Relaxed structures: NaAlSi

In strained NaAlSi, one Al atom in 8 was replaced by Fe, Zn or Ga. All runs used one cell of 24 atoms, in which the atoms and the lattice normal to the strained plane relaxed.

NaAlSi (P4/nmm), under +0.75% of biaxial strain in the (001) plane, relaxed in PBEsol (VASP):
{"group": "P4/nmm", "origin": 2, "cell": {"a": 4.133, "c": 7.272}, "sites": [["Al", "2a", 0.25, 0.75, 0], ["Na", "2c", 0.25, 0.25, 0.6369], ["Si", "2c", 0.25, 0.25, 0.2093]]}

Fe substituting for Al in NaAlSi (P4/nmm), under +0.75% of biaxial strain in the (001) plane, 1 in 8, spin-polarized, relaxed in PBEsol (VASP):
{"group": "I-4m2", "cell": {"a": 8.266, "c": 14.477}, "sites": [["Al", "2b", 0, 0, 0.5], ["Al", "4f", 0, 0.5, 0.5055], ["Al", "8g", 0.2435, 0.2435, 0], ["Fe", "2a", 0, 0, 0], ["Na", "8i", 0, 0.2515, 0.6811], ["Na", "8i", 0, 0.253, 0.1819], ["Si", "8i", 0, 0.2315, 0.8959], ["Si", "8i", 0, 0.2523, 0.3972]]}

Zn substituting for Al in NaAlSi (P4/nmm), under +0.75% of biaxial strain in the (001) plane, 1 in 8, relaxed in PBEsol (VASP):
{"group": "I-4m2", "cell": {"a": 8.266, "c": 14.6}, "sites": [["Al", "2b", 0, 0, 0.5], ["Al", "4f", 0, 0.5, 0.5029], ["Al", "8g", 0.2463, 0.2463, 0], ["Na", "8i", 0, 0.2477, 0.1812], ["Na", "8i", 0, 0.2515, 0.682], ["Si", "8i", 0, 0.2499, 0.8937], ["Si", "8i", 0, 0.2514, 0.396], ["Zn", "2a", 0, 0, 0]]}

Ga substituting for Al in NaAlSi (P4/nmm), under +0.75% of biaxial strain in the (001) plane, 1 in 8, relaxed in PBEsol (VASP):
{"group": "I-4m2", "cell": {"a": 8.266, "c": 14.548}, "sites": [["Al", "2b", 0, 0, 0.5], ["Al", "4f", 0, 0.5, 0.0011], ["Al", "8g", 0.2491, 0.2491, 0.5], ["Ga", "2a", 0, 0, 0], ["Na", "8i", 0, 0.2484, 0.1809], ["Na", "8i", 0, 0.25, 0.682], ["Si", "8i", 0, 0.2496, 0.3947], ["Si", "8i", 0, 0.2518, 0.8957]]}
